InRu2P (Cmcm)

This crystal was derived from MgRu2P (Cmcm) by replacing Mg by In.

Method
r2SCAN: meta-GGA DFT (VASP), gave the structure
MACE-MPA-0: machine-learned potential, relaxed for itself

Computing times, on virtual CPUs of a shared Intel Xeon server
Method | k-points | One run
r2SCAN (VASP) | 11×6×11 | not given
r2SCAN (GPAW) | 11×6×11 | 10 min on 8 CPUs
OFR2 (VASP) | 11×6×11 | not given
MACE-MPA-0 | n/a | under 1 s on 1 CPU
One run is the wall time to compute the 8-atom cell from scratch, at fixed geometry with those k-points, plus any analysis of its bands, orbitals and charges, which differs between methods.

The formation energy's elemental references include orthorhombic P. The density of states is a broadened average over interpolated bands, and can be 20% or more from the value at the Fermi level itself.

Properties
Property | r2SCAN | MACE-MPA-0
Formation energy (eV/atom) | −0.385 | −0.358
Volume per atom (Å³) | 15.34 | 15.29
Bulk modulus (GPa) | n/a | 134
Density of states at E_F (states/eV per atom) | 0.45 | n/a

It has no band gap in r2SCAN, and the states at the Fermi level are mainly Ru d.

Stability
At 0 K, MACE-MPA-0 finds no imaginary vibration in a supercell of 16 atoms.

Structure
{"space_group": "Cmcm (No. 63)", "abc_angstrom": [3.088, 13.22, 6.011], "angles": [90, 90, 90], "sites": [["In", "4c", 0, 0.0087, 0.75], ["P", "4c", 0, 0.2177, 0.25], ["Ru", "8f", 0, 0.6514, 0.0035]]}